Relaxed structures: In10GaSn

Biaxial strain was applied to In10GaSn in the (001) plane. Positive strain is tensile. Indices refer to the conventional cell of the ordered crystal (C2). The atoms and the rest of the lattice relaxed, so that the only stress is the imposed one.

In10GaSn (C2), -1.2% biaxial strain in the (001) plane, relaxed in PBE (VASP):
{"group": "C2", "cell": {"a": 11.4, "b": 5.688, "c": 10.372, "beta": 107.21}, "sites": [["Ga", "2a", 0, 0.9931, 0], ["In", "4c", 0.0003, 0.9895, 0.6715], ["In", "4c", 0.0039, 0.485, 0.1623], ["In", "4c", 0.2443, 0.8387, 0.9194], ["In", "4c", 0.2475, 0.8481, 0.2457], ["In", "4c", 0.2489, 0.8476, 0.5824], ["Sn", "2b", 0, 0.489, 0.5]]}

In10GaSn (C2), +1.2% biaxial strain in the (001) plane, relaxed in PBE (VASP):
{"group": "C2", "cell": {"a": 11.678, "b": 5.827, "c": 10.153, "beta": 109.47}, "sites": [["Ga", "2a", 0, 0.0022, 0], ["In", "4c", 0.0004, 0.5008, 0.1633], ["In", "4c", 0.0031, 0.0026, 0.6727], ["In", "4c", 0.2441, 0.836, 0.2455], ["In", "4c", 0.2486, 0.3244, 0.0807], ["In", "4c", 0.2497, 0.3339, 0.4177], ["Sn", "2b", 0, 0.5024, 0.5]]}

In10GaSn (C2), +2.4% biaxial strain in the (001) plane, relaxed in PBE (VASP):
{"group": "C2", "cell": {"a": 11.819, "b": 5.896, "c": 10.024, "beta": 111.01}, "sites": [["Ga", "2a", 0, 0.0081, 0], ["In", "4c", 0.0005, 0.509, 0.8361], ["In", "4c", 0.0038, 0.0103, 0.6738], ["In", "4c", 0.2433, 0.8292, 0.2449], ["In", "4c", 0.2456, 0.3159, 0.0809], ["In", "4c", 0.2499, 0.8273, 0.5818], ["Sn", "2b", 0, 0.5085, 0.5]]}

In10GaSn (C2), +2.4% biaxial strain in the (001) plane, other dimensions held, relaxed in PBE (VASP):
{"group": "C2", "cell": {"a": 11.816, "b": 5.896, "c": 10.27, "beta": 107.98}, "sites": [["Ga", "2a", 0, 0.0021, 0], ["In", "4c", 0, 0.4997, 0.1638], ["In", "4c", 0.0032, 0.0009, 0.672], ["In", "4c", 0.2446, 0.8374, 0.2465], ["In", "4c", 0.249, 0.326, 0.0802], ["In", "4c", 0.2491, 0.3334, 0.418], ["Sn", "2b", 0, 0.503, 0.5]]}
